Relaxed structures: As8Te3

Biaxial strain was applied to As8Te3 in the (0001) plane. Positive strain is tensile. The atoms and the rest of the lattice relaxed, so that the only stress is the imposed one.

As8Te3 (R-3m), relaxed in rev-vdW-DF2 (VASP):
{"group": "R-3m", "cell": {"a": 3.94, "c": 59.978}, "sites": [["As", "6c", 0, 0, 0.1004], ["As", "6c", 0, 0, 0.1771], ["As", "6c", 0, 0, 0.3654], ["As", "6c", 0, 0, 0.4548], ["Te", "3a", 0, 0, 0], ["Te", "6c", 0, 0, 0.2736]]}

As8Te3 (R-3m), -1.5% biaxial strain in the (0001) plane, relaxed in r2SCAN+D3(BJ) (VASP):
{"group": "R-3m", "cell": {"a": 3.824, "c": 62.649}, "sites": [["As", "6c", 0, 0, 0.1019], ["As", "6c", 0, 0, 0.1767], ["As", "6c", 0, 0, 0.3641], ["As", "6c", 0, 0, 0.4554], ["Te", "3a", 0, 0, 0], ["Te", "6c", 0, 0, 0.276]]}

As8Te3 (R-3m), -1.5% biaxial strain in the (0001) plane, relaxed in rev-vdW-DF2 (VASP):
{"group": "R-3m", "cell": {"a": 3.881, "c": 61.154}, "sites": [["As", "6c", 0, 0, 0.1005], ["As", "6c", 0, 0, 0.1771], ["As", "6c", 0, 0, 0.3651], ["As", "6c", 0, 0, 0.4549], ["Te", "3a", 0, 0, 0], ["Te", "6c", 0, 0, 0.274]]}

As8Te3 (R-3m), -3% biaxial strain in the (0001) plane, relaxed in r2SCAN+D3(BJ) (VASP):
{"group": "R-3m", "cell": {"a": 3.766, "c": 64.164}, "sites": [["As", "6c", 0, 0, 0.1021], ["As", "6c", 0, 0, 0.1766], ["As", "6c", 0, 0, 0.3637], ["As", "6c", 0, 0, 0.4555], ["Te", "3a", 0, 0, 0], ["Te", "6c", 0, 0, 0.2766]]}

As8Te3 (R-3m), -3% biaxial strain in the (0001) plane, relaxed in rev-vdW-DF2 (VASP):
{"group": "R-3m", "cell": {"a": 3.822, "c": 62.422}, "sites": [["As", "6c", 0, 0, 0.1006], ["As", "6c", 0, 0, 0.1771], ["As", "6c", 0, 0, 0.3648], ["As", "6c", 0, 0, 0.455], ["Te", "3a", 0, 0, 0], ["Te", "6c", 0, 0, 0.2744]]}

As8Te3 (R-3m), -4.5% biaxial strain in the (0001) plane, relaxed in r2SCAN+D3(BJ) (VASP):
{"group": "R-3m", "cell": {"a": 3.708, "c": 65.831}, "sites": [["As", "6c", 0, 0, 0.1017], ["As", "6c", 0, 0, 0.1765], ["As", "6c", 0, 0, 0.3634], ["As", "6c", 0, 0, 0.455], ["Te", "3a", 0, 0, 0], ["Te", "6c", 0, 0, 0.2771]]}

As8Te3 (R-3m), -4.5% biaxial strain in the (0001) plane, relaxed in rev-vdW-DF2 (VASP):
{"group": "R-3m", "cell": {"a": 3.763, "c": 63.811}, "sites": [["As", "6c", 0, 0, 0.1006], ["As", "6c", 0, 0, 0.1771], ["As", "6c", 0, 0, 0.3646], ["As", "6c", 0, 0, 0.4549], ["Te", "3a", 0, 0, 0], ["Te", "6c", 0, 0, 0.2747]]}

As8Te3 (R-3m), -4.5% biaxial strain in the (0001) plane, other dimensions held, relaxed in r2SCAN+D3(BJ) (VASP):
{"group": "R-3m", "cell": {"a": 3.708, "c": 61.029}, "sites": [["As", "6c", 0, 0, 0.101], ["As", "6c", 0, 0, 0.1772], ["As", "6c", 0, 0, 0.3651], ["As", "6c", 0, 0, 0.4556], ["Te", "3a", 0, 0, 0], ["Te", "6c", 0, 0, 0.2735]]}

As8Te3 (R-3m), -4.5% biaxial strain in the (0001) plane, other dimensions held, relaxed in rev-vdW-DF2 (VASP):
{"group": "R-3m", "cell": {"a": 3.763, "c": 59.98}, "sites": [["As", "6c", 0, 0, 0.1002], ["As", "6c", 0, 0, 0.1777], ["As", "6c", 0, 0, 0.3657], ["As", "6c", 0, 0, 0.4557], ["Te", "3a", 0, 0, 0], ["Te", "6c", 0, 0, 0.2721]]}
